Monoclinic Cs2K2Ag2SbBi from first principles

Cs2K2Ag2SbBi was built from K4Ag2SbBi (Amm2; itself made from K2AgBi by substitution) by replacing 50% of the K by Cs in an ordered pattern.

GPAW relaxed the cell in PBE, with GPAW's PBE PAW data sets, plane waves to 550 eV, Gaussian smearing of 0.02 eV. That geometry also served for the hybrid HSE06 (VASP) and r2SCAN+rVV10 (VASP). A copy was also relaxed with the machine-learned potential PET-MAD-S 1.6.

Computing times, on virtual CPUs of a shared server
Method | k-points | One run
PBE (GPAW) | 4×4×4 | 3.1 min on 4 CPUs
r2SCAN+rVV10 (VASP) | 4×4×4 | not given
HSE06 (VASP) | 2×2×2 | not given
PET-MAD-S 1.6 | n/a | under 1 s on 1 CPU
One run is the wall time to compute the 8-atom cell from scratch, at fixed geometry with those k-points, plus any analysis of its bands, orbitals and charges, which differs between methods.

Spin-orbit coupling is left out of the properties listed below, though the crystal holds Bi.

Monoclinic, Pm (No. 6), with a = 7.060 Å, b = 6.794 Å, c = 7.090 Å, β = 106.0°
K 1b (0.996, 1/2, 0.326), 1a (0.677, 0, 0.018)
Cs 1a (0.018, 0, 0.673), 1b (0.329, 1/2, 0.990)
Ag 2c (0.488, 0.241, 0.504)
Sb 1a (0.246, 0, 0.238)
Bi 1b (0.758, 1/2, 0.746)

At 0 K, PET-MAD-S 1.6 finds no imaginary vibration in a supercell of 64 atoms. Its PBE energy of mixing from K4Ag2SbBi and Cs4Ag2SbBi in the Amm2 structure is +19 meV/atom.

Property | Method and value
Band gap (eV) | PBE gives 0.93, HSE06 gives 1.43, r2SCAN+rVV10 gives 1.21
Formation energy (eV/atom) | PBE gives −0.361, PET-MAD-S 1.6 gives −0.450
Volume per atom (Å³) | PBE gives 40.86, PET-MAD-S 1.6 gives 39.40
Bulk modulus (GPa) | PET-MAD-S 1.6 gives 16
Harmonic-mean electron mass (m_e) | PBE gives 0.206, r2SCAN+rVV10 gives 0.221

In PBE the gap is indirect; the valence edge is mainly Sb p and Bi p.